Relaxed structures: PdCoNi2

In PdCoNi2, every Pd atom was replaced by Mn, Cu, Mo or Ru. Each began in the structure of PdCoNi2, and the atoms and the lattice relaxed within its symmetry.

PdCoNi2 (F-43m), spin-polarized, unstable to distortion according to a learned potential, relaxed in r2SCAN (VASP):
{"group": "F-43m", "cell": {"a": 5.781}, "sites": [["Co", "4c", 0.25, 0.25, 0.25], ["Ni", "4b", 0, 0, 0.5], ["Ni", "4d", 0.25, 0.25, 0.75], ["Pd", "4a", 0, 0, 0]]}

CuCoNi2 (F-43m), spin-polarized, unstable to distortion according to a learned potential, relaxed in PBE (Quantum ESPRESSO):
{"group": "F-43m", "cell": {"a": 5.641}, "sites": [["Co", "4c", 0.25, 0.25, 0.25], ["Cu", "4a", 0, 0, 0], ["Ni", "4b", 0, 0, 0.5], ["Ni", "4d", 0.25, 0.25, 0.75]]}

MoCoNi2 (F-43m), spin-polarized, unstable to distortion according to a learned potential, relaxed in PBE (Quantum ESPRESSO):
{"group": "F-43m", "cell": {"a": 5.764}, "sites": [["Co", "4c", 0.25, 0.25, 0.25], ["Mo", "4a", 0, 0, 0], ["Ni", "4b", 0, 0, 0.5], ["Ni", "4d", 0.25, 0.25, 0.75]]}

MoCoNi2 (F-43m), spin-polarized, unstable to distortion according to a learned potential, relaxed in r2SCAN (VASP) (doubtful):
{"group": "F-43m", "cell": {"a": 5.749}, "sites": [["Co", "4c", 0.25, 0.25, 0.25], ["Mo", "4a", 0, 0, 0], ["Ni", "4b", 0, 0, 0.5], ["Ni", "4d", 0.25, 0.25, 0.75]]}

MnCoNi2 (F-43m), held on the lattice of PdCoNi2, spin-polarized, relaxed in PBE (Quantum ESPRESSO):
{"group": "F-43m", "cell": {"a": 5.819}, "sites": [["Co", "4c", 0.25, 0.25, 0.25], ["Mn", "4a", 0, 0, 0], ["Ni", "4b", 0, 0, 0.5], ["Ni", "4d", 0.25, 0.25, 0.75]]}
